Crystal record: VNi2Si (Fm-3m)

This crystal was derived from MnFe2Si (Fm-3m) by replacing Fe by Ni, then replacing Mn by V.

Method
We optimised the atoms and lattice with plane-wave PBEsol in GPAW, keeping the symmetry. We then ran rSCAN (VASP) on the result. For comparison we relaxed it with the machine-learned potential SevenNet-l3i5 and optB86b-vdW (VASP).

Computing times, on virtual CPUs of a shared server
Method | k-points | One run
PBEsol (GPAW) | 11×11×11 | 79 s on 2 CPUs
optB86b-vdW (VASP) | 11×11×11 | not given
rSCAN (VASP) | 11×11×11 | not given
SevenNet-l3i5 | n/a | under 1 s on 1 CPU
One run is the wall time to compute the 4-atom cell from scratch, at fixed geometry with those k-points, plus any analysis of its bands, orbitals and charges, which differs between methods.

A machine-learned potential finds that this structure, once disturbed, distorts and gains at least 39 meV per atom. The density of states is a broadened average over interpolated bands, and can be 20% or more from the value at the Fermi level itself. The properties listed below are for a state with no moment on Ni. The Fermi velocity is from interpolated bands, which at times puts it 10 to 20% too low.

Properties
Formation energy (eV/atom): PBEsol gives −0.412, SevenNet-l3i5 gives −0.358, optB86b-vdW gives −0.370
Volume per atom (Å³): PBEsol gives 11.28, SevenNet-l3i5 gives 11.59, optB86b-vdW gives 11.43
Density of states at E_F (states/eV per atom): PBEsol gives 0.85, rSCAN gives 0.72, optB86b-vdW gives 0.85
Highest phonon at Γ (cm⁻¹): PBEsol gives 301, SevenNet-l3i5 gives 266
Mean Fermi velocity (10⁵ m/s): PBEsol gives 2.8, rSCAN gives 3.0, optB86b-vdW gives 2.7

It has no band gap in PBEsol, and the states at the Fermi level are mainly V d and Ni d.

Stability
At 0 K, PBEsol finds no imaginary vibration at the zone centre, though SevenNet-l3i5 finds almost no stiffness against one strain.

Structure
The crystal is cubic (Fm-3m). Its primitive cell in POSCAR format:
VNi2Si
1.0
3.2626 -2.307 0
3.2626 1.1535 -1.9979
3.2626 1.1535 1.9979
Si V Ni
1 1 2
Direct
0.5 0.5 0.5
0 0 0
0.25 0.25 0.25
0.75 0.75 0.75